Relaxed structures: VRu

The crystal structure of VRu was changed from CsCl type to Imma or P4/mmm. The composition was held, and the atoms and the lattice relaxed within each structure's symmetry.

VRu (Pm-3m), started as CsCl type, relaxed in r2SCAN (VASP):
{"group": "Pm-3m", "cell": {"a": 2.99}, "sites": [["Ru", "1b", 0.5, 0.5, 0.5], ["V", "1a", 0, 0, 0]]}

VRu (Pm-3m), started as CsCl type, relaxed in mBEEF (VASP):
{"group": "Pm-3m", "cell": {"a": 2.979}, "sites": [["Ru", "1b", 0.5, 0.5, 0.5], ["V", "1a", 0, 0, 0]]}

VRu (Imma), relaxed in r2SCAN (VASP):
{"group": "Imma", "cell": {"a": 2.961, "b": 4.204, "c": 8.583}, "sites": [["Ru", "4e", 0, 0.25, 0.613], ["V", "4e", 0, 0.25, 0.1318]]}

VRu (Imma), relaxed in PBEsol (Quantum ESPRESSO):
{"group": "Imma", "cell": {"a": 2.938, "b": 4.187, "c": 8.507}, "sites": [["Ru", "4e", 0, 0.25, 0.6132], ["V", "4e", 0, 0.25, 0.1328]]}
